Relaxed structures: BiAlO3

Films of BiAlO3 with (100) faces were cut to different thicknesses. Each has the bulk's composition, and bare surfaces. Indices refer to the conventional cell of the ordered crystal (Pnma). The in-plane lattice was held at the bulk's, and all atoms relaxed.

BiAlO3 (Pnma), relaxed in r2SCAN (VASP):
{"group": "Pnma", "cell": {"a": 5.38, "b": 7.547, "c": 5.329}, "sites": [["Al", "4a", 0, 0, 0], ["Bi", "4c", 0.0384, 0.25, 0.4942], ["O", "4c", 0.0147, 0.75, 0.0617], ["O", "8d", 0.2195, 0.5323, 0.7191]]}

BiAlO3 (Pnma), relaxed in PBEsol (VASP):
{"group": "Pnma", "cell": {"a": 5.376, "b": 7.545, "c": 5.324}, "sites": [["Al", "4a", 0, 0, 0], ["Bi", "4c", 0.0371, 0.25, 0.494], ["O", "4c", 0.0138, 0.75, 0.0634], ["O", "8d", 0.2177, 0.533, 0.7171]]}

The (100) surface of BiAlO3 (Pnma), 5.4 Å film, relaxed in r2SCAN (VASP):
20
Lattice="7.547 0 0 0 5.3293 0 0 0 18.0293" pbc="T T F"
Bi 1.887 5.286 6.731
O 0.299 3.936 6.891
O 3.475 3.936 6.891
Bi 5.66 0.467 7.272
O 5.66 2.575 7.913
O 0.213 0.995 8.143
O 3.56 0.995 8.143
Al 0.017 2.826 8.234
Al 3.757 2.826 8.234
O 1.887 2.803 8.729
O 5.66 0.138 9.3
Al 3.79 0.162 9.795
Al 7.53 0.162 9.795
O 3.987 3.66 9.887
O 7.334 3.66 9.887
O 1.887 5.24 10.117
Bi 1.887 3.132 10.757
O 4.072 1.271 11.138
O 7.248 1.271 11.138
Bi 5.66 2.621 11.299

The (100) surface of BiAlO3 (Pnma), 5.4 Å film, relaxed in PBEsol (VASP):
20
Lattice="7.5452 0 0 0 5.3245 0 0 0 18.0293" pbc="T T F"
Bi 1.886 5.289 6.751
O 0.266 3.953 6.861
O 3.507 3.953 6.861
Bi 5.659 0.409 7.299
O 5.659 2.564 7.879
O 0.219 0.986 8.154
O 3.553 0.986 8.154
Al 0.002 2.826 8.208
Al 3.77 2.826 8.208
O 1.886 2.83 8.674
O 5.659 0.167 9.355
Al 3.775 0.164 9.822
Al 7.543 0.164 9.822
O 3.992 3.648 9.875
O 7.326 3.648 9.875
O 1.886 5.226 10.15
Bi 1.886 3.072 10.73
O 4.038 1.291 11.169
O 7.28 1.291 11.169
Bi 5.659 2.627 11.278

The (100) surface of BiAlO3 (Pnma), 8.1 Å film, relaxed in r2SCAN (VASP):
30
Lattice="7.547 0 0 0 5.3293 0 0 0 20.7173" pbc="T T F"
O 3.898 4.22 6.642
O 7.423 4.22 6.642
Bi 1.887 5.19 6.974
O 5.66 2.349 7.611
Bi 5.66 0.072 7.737
Al 3.867 2.848 7.818
Al 7.453 2.848 7.818
O 1.887 3.16 7.764
O 0.329 1.151 8.576
O 3.445 1.151 8.576
O 3.977 3.793 9.363
O 7.344 3.793 9.363
Bi 1.887 2.624 10.045
O 5.66 0.342 10.153
Al 0 0 10.359
Al 3.773 0 10.359
O 1.887 4.987 10.565
Bi 5.66 2.705 10.672
O 0.203 1.536 11.354
O 3.57 1.536 11.354
O 4.102 4.178 12.141
O 7.218 4.178 12.141
Al 0.094 2.481 12.899
Al 3.68 2.481 12.899
O 5.66 2.169 12.953
Bi 1.887 5.258 12.98
O 1.887 2.98 13.106
Bi 5.66 0.139 13.743
O 0.124 1.109 14.075
O 3.649 1.109 14.075

The (100) surface of BiAlO3 (Pnma), 8.1 Å film, relaxed in PBEsol (VASP):
30
Lattice="7.5452 0 0 0 5.3245 0 0 0 20.7173" pbc="T T F"
O 3.907 4.235 6.644
O 7.411 4.235 6.644
Bi 1.886 5.201 7.012
O 5.659 2.318 7.574
Bi 5.659 0.04 7.746
O 1.886 3.14 7.739
Al 3.87 2.835 7.806
Al 7.448 2.835 7.806
O 0.34 1.141 8.588
O 3.433 1.141 8.588
O 3.995 3.78 9.359
O 7.323 3.78 9.359
Bi 1.886 2.609 10.038
O 5.659 0.355 10.173
Al 0 0 10.359
Al 3.773 0 10.359
O 1.886 4.97 10.544
Bi 5.659 2.716 10.68
O 0.222 1.544 11.359
O 3.551 1.544 11.359
O 4.112 4.184 12.13
O 7.205 4.184 12.13
Al 0.097 2.489 12.911
Al 3.676 2.489 12.911
O 5.659 2.184 12.978
Bi 1.886 5.284 12.971
O 1.886 3.007 13.143
Bi 5.659 0.123 13.705
O 0.134 1.089 14.073
O 3.638 1.089 14.073

The (100) surface of BiAlO3 (Pnma), 10.8 Å film, relaxed in r2SCAN (VASP):
40
Lattice="7.547 0 0 0 5.3293 0 0 0 23.4052" pbc="T T F"
O 3.883 4.156 6.613
O 7.437 4.156 6.613
Bi 1.887 5.103 7
O 5.66 2.271 7.536
Bi 5.66 5.316 7.702
Al 3.878 2.786 7.815
Al 7.443 2.786 7.815
O 1.887 3.085 7.78
O 0.29 1.125 8.622
O 3.483 1.125 8.622
O 4.028 3.788 9.303
O 7.293 3.788 9.303
Bi 1.887 2.636 10.12
O 5.66 0.362 10.19
Al 3.78 0.028 10.27
Al 7.54 0.028 10.27
O 1.887 5.018 10.399
Bi 5.66 2.662 10.689
O 0.213 1.538 11.445
O 3.561 1.538 11.445
O 3.986 4.202 11.96
O 7.334 4.202 11.96
Bi 1.887 5.327 12.716
O 5.66 2.353 13.007
Al 0.006 2.693 13.135
Al 3.767 2.693 13.135
O 1.887 3.027 13.215
Bi 5.66 5.301 13.285
O 0.254 1.124 14.102
O 3.519 1.124 14.102
O 4.064 3.789 14.784
O 7.257 3.789 14.784
Al 0.104 0.121 15.59
Al 3.669 0.121 15.59
O 5.66 0.42 15.625
Bi 1.887 2.651 15.703
O 1.887 4.936 15.87
Bi 5.66 2.438 16.406
O 0.11 1.492 16.793
O 3.664 1.492 16.793

The (100) surface of BiAlO3 (Pnma), 10.8 Å film, relaxed in PBEsol (VASP):
40
Lattice="7.5452 0 0 0 5.3245 0 0 0 23.4052" pbc="T T F"
O 3.895 4.184 6.619
O 7.422 4.184 6.619
Bi 1.886 5.131 7.047
O 5.659 2.253 7.513
Bi 5.659 5.29 7.707
Al 3.877 2.784 7.804
Al 7.441 2.784 7.804
O 1.886 3.077 7.755
O 0.31 1.12 8.626
O 3.462 1.12 8.626
O 4.038 3.774 9.308
O 7.28 3.774 9.308
Bi 1.886 2.61 10.111
O 5.659 0.371 10.2
Al 3.781 0.022 10.279
Al 7.537 0.022 10.279
O 1.886 5.001 10.392
Bi 5.659 2.663 10.688
O 0.226 1.541 11.448
O 3.547 1.541 11.448
O 3.998 4.204 11.958
O 7.32 4.204 11.958
Bi 1.886 0 12.718
O 5.659 2.338 13.013
Al 0.008 2.684 13.126
Al 3.764 2.684 13.126
O 1.886 3.033 13.206
Bi 5.659 5.272 13.294
O 0.266 1.112 14.097
O 3.507 1.112 14.097
O 4.083 3.783 14.779
O 7.235 3.783 14.779
Al 0.104 0.121 15.602
Al 3.669 0.121 15.602
O 5.659 0.414 15.65
Bi 1.886 2.628 15.699
O 1.886 4.915 15.893
Bi 5.659 2.468 16.359
O 0.123 1.522 16.786
O 3.65 1.522 16.786
